Computed properties of Ag2Pd4Al (P1)

Ag2Pd4Al was modelled from Ag6Al (R-3) by replacing 66.7% of the Ag by Pd in an ordered pattern.

Method
VASP relaxed the cell in r2SCAN, with PBE PAW potentials (Al, Pd, Ag), a 450 eV cutoff, Gaussian smearing of 0.1 eV. That geometry also served for the hybrid HSE06 (VASP). A copy was also relaxed with PBEsol (VASP).

Computing times, on virtual CPUs of a shared Intel Xeon server
Method | k-points | One run
r2SCAN (VASP) | 8×8×8 | not given
r2SCAN (GPAW) | 8×8×8 | 11 min on 8 CPUs
PBEsol (VASP) | 8×8×8 | not given
r2SCAN-L (VASP) | 8×8×8 | not given
revTPSS (VASP) | 8×8×8 | not given
HSE06 (VASP) | 6×6×6 | not given
One run is the wall time to compute the 7-atom cell from scratch, at fixed geometry with those k-points, plus any analysis of its bands, orbitals and charges, which differs between methods. HSE06 (VASP) takes its exact exchange from every second k-point along each axis.

HSE06 tends to make a metal's bands too wide and its moments too large, so a GGA is often nearer to measurement. The density of states is a broadened average over interpolated bands, and can be 20% or more from the value at the Fermi level itself.

Properties
Property | Method and value
Formation energy (eV/atom) | r2SCAN gives −0.315, PBEsol gives −0.319
Volume per atom (Å³) | r2SCAN gives 15.36, PBEsol gives 14.95
Density of states within 0.4 eV of E_F (states/eV per atom) | r2SCAN gives 0.40, HSE06 gives 0.27, PBEsol gives 0.44

It has no band gap in r2SCAN, and the states at the Fermi level are mainly Pd d. It has none in HSE06 either. The machine-learned potential SevenNet-0 has no result, as it relaxes the crystal to another structure.

Stability
Its r2SCAN energy of mixing from Ag6Al and Pd6Al in the R-3 structure is −53 meV/atom.

Structure
The crystal is triclinic (P1). Its primitive cell in POSCAR format:
Ag2Pd4Al
1.0
3.6879 2.1334 2.3134
-3.6349 2.1259 2.2345
0.0201 -4.2963 2.3085
Al Pd Ag
1 4 2
Direct
0.9944 0.9891 0.0134
0.2804 0.567 0.137
0.7259 0.4326 0.8633
0.5701 0.1419 0.2729
0.8571 0.7229 0.4324
0.4293 0.8593 0.7109
0.1428 0.2873 0.5701